Relaxed structures: KTlCdSnTe4

In KTlCdSnTe4, every Te atom was replaced by S or Se. Each began in the structure of KTlCdSnTe4, and the atoms and the lattice relaxed within its symmetry.

KTlCdSnTe4 (I222), relaxed in r2SCAN (VASP):
{"group": "I222", "cell": {"a": 7.345, "b": 8.618, "c": 8.693}, "sites": [["Cd", "2d", 0, 0.5, 0], ["K", "2a", 0, 0, 0], ["Sn", "2c", 0, 0, 0.5], ["Te", "8k", 0.2392, 0.1767, 0.6763], ["Tl", "2b", 0, 0.5, 0.5]]}

KTlCdSnTe4 (I222), relaxed in PBEsol (VASP):
{"group": "I222", "cell": {"a": 7.187, "b": 8.394, "c": 8.476}, "sites": [["Cd", "2d", 0, 0.5, 0], ["K", "2a", 0, 0, 0], ["Sn", "2c", 0, 0, 0.5], ["Te", "8k", 0.2424, 0.1828, 0.6828], ["Tl", "2b", 0, 0.5, 0.5]]}

KTlCdSnTe4 (I222), relaxed in revTPSS (VASP):
{"group": "I222", "cell": {"a": 7.265, "b": 8.486, "c": 8.559}, "sites": [["Cd", "2d", 0, 0.5, 0], ["K", "2a", 0, 0, 0], ["Sn", "2c", 0, 0, 0.5], ["Te", "8k", 0.2406, 0.1807, 0.6809], ["Tl", "2b", 0, 0.5, 0.5]]}

KTlCdSnTe4 (I222), relaxed in OFR2 (VASP):
{"group": "I222", "cell": {"a": 7.241, "b": 8.437, "c": 8.507}, "sites": [["Cd", "2d", 0, 0.5, 0], ["K", "2a", 0, 0, 0], ["Sn", "2c", 0, 0, 0.5], ["Te", "8k", 0.2408, 0.1804, 0.6803], ["Tl", "2b", 0, 0.5, 0.5]]}

KTlCdSnTe4 (I222), relaxed in PBEsol+D3 (SIESTA):
{"group": "I222", "cell": {"a": 7.184, "b": 8.338, "c": 8.35}, "sites": [["Cd", "2d", 0, 0.5, 0], ["K", "2a", 0, 0, 0], ["Sn", "2c", 0, 0, 0.5], ["Te", "8k", 0.2434, 0.1856, 0.6866], ["Tl", "2b", 0, 0.5, 0.5]]}

KTlCdSnS4 (I222), relaxed in PBEsol (VASP):
{"group": "I222", "cell": {"a": 6.705, "b": 7.679, "c": 7.688}, "sites": [["Cd", "2d", 0, 0.5, 0], ["K", "2a", 0, 0, 0], ["S", "8k", 0.2327, 0.1701, 0.671], ["Sn", "2c", 0, 0, 0.5], ["Tl", "2b", 0, 0.5, 0.5]]}

KTlCdSnS4 (I222), relaxed in OFR2 (VASP):
{"group": "I222", "cell": {"a": 6.72, "b": 7.688, "c": 7.696}, "sites": [["Cd", "2c", 0, 0, 0.5], ["K", "2a", 0, 0, 0], ["S", "8k", 0.2316, 0.329, 0.1697], ["Sn", "2d", 0, 0.5, 0], ["Tl", "2b", 0, 0.5, 0.5]]}

KTlCdSnS4 (I222), relaxed in PBEsol+D3 (SIESTA):
{"group": "I222", "cell": {"a": 6.686, "b": 7.573, "c": 7.59}, "sites": [["Cd", "2c", 0, 0, 0.5], ["K", "2a", 0, 0, 0], ["S", "8k", 0.2344, 0.3241, 0.1741], ["Sn", "2d", 0, 0.5, 0], ["Tl", "2b", 0, 0.5, 0.5]]}

KTlCdSnSe4 (I222), relaxed in PBEsol (VASP):
{"group": "I222", "cell": {"a": 6.892, "b": 7.944, "c": 7.976}, "sites": [["Cd", "2d", 0, 0.5, 0], ["K", "2a", 0, 0, 0], ["Se", "8k", 0.236, 0.1756, 0.6762], ["Sn", "2c", 0, 0, 0.5], ["Tl", "2b", 0, 0.5, 0.5]]}

KTlCdSnSe4 (I222), relaxed in revTPSS (VASP):
{"group": "I222", "cell": {"a": 6.955, "b": 8.028, "c": 8.053}, "sites": [["Cd", "2d", 0, 0.5, 0], ["K", "2a", 0, 0, 0], ["Se", "8k", 0.2342, 0.174, 0.6749], ["Sn", "2c", 0, 0, 0.5], ["Tl", "2b", 0, 0.5, 0.5]]}

KTlCdSnSe4 (I222), relaxed in OFR2 (VASP):
{"group": "I222", "cell": {"a": 6.915, "b": 7.968, "c": 7.99}, "sites": [["Cd", "2d", 0, 0.5, 0], ["K", "2a", 0, 0, 0], ["Se", "8k", 0.2349, 0.1744, 0.6751], ["Sn", "2c", 0, 0, 0.5], ["Tl", "2b", 0, 0.5, 0.5]]}

KTlCdSnSe4 (I222), relaxed in PBEsol+D3 (SIESTA):
{"group": "I222", "cell": {"a": 6.893, "b": 7.863, "c": 7.883}, "sites": [["Cd", "2c", 0, 0, 0.5], ["K", "2a", 0, 0, 0], ["Se", "8k", 0.2374, 0.3194, 0.1789], ["Sn", "2d", 0, 0.5, 0], ["Tl", "2b", 0, 0.5, 0.5]]}

KTlCdSnSe4 (I222), held on the lattice of KTlCdSnTe4, relaxed in r2SCAN (VASP):
{"group": "I222", "cell": {"a": 7.345, "b": 8.62, "c": 8.692}, "sites": [["Cd", "2d", 0, 0.5, 0], ["K", "2a", 0, 0, 0], ["Se", "8k", 0.2304, 0.1599, 0.6574], ["Sn", "2c", 0, 0, 0.5], ["Tl", "2b", 0, 0.5, 0.5]]}

KTlCdSnSe4 (I222), held on the lattice of KTlCdSnTe4, relaxed in PBEsol (VASP):
{"group": "I222", "cell": {"a": 7.186, "b": 8.395, "c": 8.475}, "sites": [["Cd", "2d", 0, 0.5, 0], ["K", "2a", 0, 0, 0], ["Se", "8k", 0.2334, 0.165, 0.6627], ["Sn", "2c", 0, 0, 0.5], ["Tl", "2b", 0, 0.5, 0.5]]}

KTlCdSnSe4 (I222), held on the lattice of KTlCdSnTe4, relaxed in OFR2 (VASP):
{"group": "I222", "cell": {"a": 7.24, "b": 8.439, "c": 8.509}, "sites": [["Cd", "2d", 0, 0.5, 0], ["K", "2a", 0, 0, 0], ["Se", "8k", 0.2321, 0.1635, 0.6615], ["Sn", "2c", 0, 0, 0.5], ["Tl", "2b", 0, 0.5, 0.5]]}

KTlCdSnSe4 (I222), held on the lattice of KTlCdSnTe4, relaxed in PBEsol+D3 (SIESTA):
{"group": "I222", "cell": {"a": 7.184, "b": 8.338, "c": 8.35}, "sites": [["Cd", "2d", 0, 0.5, 0], ["K", "2a", 0, 0, 0], ["Se", "8k", 0.2348, 0.168, 0.6681], ["Sn", "2c", 0, 0, 0.5], ["Tl", "2b", 0, 0.5, 0.5]]}
